Relaxed structures: AlB2N2P

The amount of Sn in AlB2N2P was varied, by putting it in place of one Al atom in cells of 54 and 30 atoms. In each cell the atoms and the lattice relaxed.

AlB2N2P (I-4m2), relaxed in optB88-vdW (VASP):
{"group": "I-4m2", "cell": {"a": 2.992, "c": 12.701}, "sites": [["Al", "2a", 0, 0, 0], ["B", "4e", 0, 0, 0.3437], ["N", "4f", 0, 0.5, 0.0884], ["P", "2d", 0, 0.5, 0.75]]}

AlB2N2P (I-4m2), relaxed in HSE06 (VASP):
{"group": "I-4m2", "cell": {"a": 2.965, "c": 12.626}, "sites": [["Al", "2a", 0, 0, 0], ["B", "4e", 0, 0, 0.3444], ["N", "4f", 0, 0.5, 0.0887], ["P", "2d", 0, 0.5, 0.75]]}

Sn substituting for Al in AlB2N2P (I-4m2), 11.1% Sn, relaxed in r2SCAN (our DFT code):
{"group": "I-4m2", "cell": {"a": 9.024, "c": 12.667}, "sites": [["Al", "8g", 0.1664, 0.1664, 0.5], ["Al", "8i", 0, 0.3377, 0.999], ["B", "4e", 0, 0, 0.3439], ["B", "8i", 0, 0.3323, 0.3439], ["B", "8i", 0, 0.3332, 0.6564], ["B", "16j", 0.1684, 0.1717, 0.8418], ["N", "4f", 0, 0.5, 0.0886], ["N", "8i", 0, 0.1669, 0.4118], ["N", "8i", 0, 0.1795, 0.0946], ["N", "16j", 0.167, 0.333, 0.9114], ["P", "2d", 0, 0.5, 0.75], ["P", "8h", 0.1665, 0.3335, 0.25], ["P", "8i", 0, 0.167, 0.7498], ["Sn", "2a", 0, 0, 0]]}

Sn substituting for Al in AlB2N2P (I-4m2), 11.1% Sn, relaxed in PBEsol (our DFT code):
{"group": "I-4m2", "cell": {"a": 8.985, "c": 12.679}, "sites": [["Al", "8g", 0.1664, 0.1664, 0.5], ["Al", "8i", 0, 0.3375, 0.9988], ["B", "4e", 0, 0, 0.3446], ["B", "8i", 0, 0.3327, 0.3447], ["B", "8i", 0, 0.3332, 0.6558], ["B", "16j", 0.1683, 0.1712, 0.8422], ["N", "4f", 0, 0.5, 0.0895], ["N", "8i", 0, 0.1669, 0.4108], ["N", "8i", 0, 0.1797, 0.0958], ["N", "16j", 0.167, 0.3329, 0.5897], ["P", "2d", 0, 0.5, 0.75], ["P", "8h", 0.1662, 0.3338, 0.25], ["P", "8i", 0, 0.1668, 0.7497], ["Sn", "2a", 0, 0, 0]]}

Sn substituting for Al in AlB2N2P (I-4m2), 11.1% Sn, relaxed in HSE06 (VASP):
{"group": "I-4m2", "cell": {"a": 8.968, "c": 12.659}, "sites": [["Al", "8g", 0.1663, 0.1663, 0.5], ["Al", "8i", 0, 0.3377, 0.9991], ["B", "4e", 0, 0, 0.3444], ["B", "8i", 0, 0.3325, 0.3444], ["B", "8i", 0, 0.3332, 0.6559], ["B", "16j", 0.1683, 0.1712, 0.8422], ["N", "4f", 0, 0.5, 0.0893], ["N", "8i", 0, 0.1669, 0.4112], ["N", "8i", 0, 0.1789, 0.095], ["N", "16j", 0.1669, 0.3329, 0.9109], ["P", "2d", 0, 0.5, 0.75], ["P", "8h", 0.1664, 0.3336, 0.25], ["P", "8i", 0, 0.1669, 0.7496], ["Sn", "2a", 0, 0, 0]]}

Sn substituting for Al in AlB2N2P (I-4m2), 20% Sn, relaxed in r2SCAN (our DFT code):
{"group": "I-4", "cell": {"a": 7.055, "c": 12.369}, "sites": [["Al", "8g", 0.0968, 0.2891, 0.5017], ["B", "4e", 0, 0, 0.3309], ["B", "8g", 0.0906, 0.3237, 0.1437], ["B", "8g", 0.159, 0.6856, 0.6742], ["N", "4f", 0, 0.5, 0.0786], ["N", "8g", 0.0862, 0.83, 0.5972], ["N", "8g", 0.1751, 0.8147, 0.924], ["P", "2d", 0, 0.5, 0.75], ["P", "8g", 0.1009, 0.7847, 0.2432], ["Sn", "2a", 0, 0, 0]]}

Sn substituting for Al in AlB2N2P (I-4m2), 20% Sn, relaxed in PBEsol (our DFT code):
{"group": "I-4", "cell": {"a": 6.738, "c": 12.71}, "sites": [["Al", "8g", 0.092, 0.2981, 0.4992], ["B", "4e", 0, 0, 0.3434], ["B", "8g", 0.1012, 0.3051, 0.1578], ["B", "8g", 0.11, 0.3071, 0.8424], ["N", "4f", 0, 0.5, 0.09], ["N", "8g", 0.102, 0.8037, 0.59], ["N", "8g", 0.1072, 0.7818, 0.9045], ["P", "2d", 0, 0.5, 0.75], ["P", "8g", 0.0988, 0.8002, 0.2487], ["Sn", "2a", 0, 0, 0]]}

Sn substituting for Al in AlB2N2P (I-4m2), 20% Sn, relaxed in optB88-vdW (VASP):
{"group": "I-4", "cell": {"a": 7.071, "c": 12.438}, "sites": [["Al", "8g", 0.0958, 0.2894, 0.5018], ["B", "4e", 0, 0, 0.3309], ["B", "8g", 0.0913, 0.3235, 0.145], ["B", "8g", 0.1604, 0.6826, 0.6733], ["N", "4f", 0, 0.5, 0.0794], ["N", "8g", 0.0873, 0.8293, 0.5973], ["N", "8g", 0.1745, 0.8126, 0.9221], ["P", "2d", 0, 0.5, 0.75], ["P", "8g", 0.1005, 0.7856, 0.2431], ["Sn", "2a", 0, 0, 0]]}

Sn substituting for Al in AlB2N2P (I-4m2), 20% Sn, relaxed in HSE06 (VASP):
{"group": "I-4", "cell": {"a": 7.026, "c": 12.352}, "sites": [["Al", "8g", 0.097, 0.2896, 0.5018], ["B", "4e", 0, 0, 0.3311], ["B", "8g", 0.0907, 0.324, 0.1441], ["B", "8g", 0.1594, 0.6854, 0.6742], ["N", "4f", 0, 0.5, 0.0792], ["N", "8g", 0.0867, 0.8295, 0.5971], ["N", "8g", 0.1735, 0.8148, 0.923], ["P", "2d", 0, 0.5, 0.75], ["P", "8g", 0.1002, 0.7843, 0.2436], ["Sn", "2a", 0, 0, 0]]}
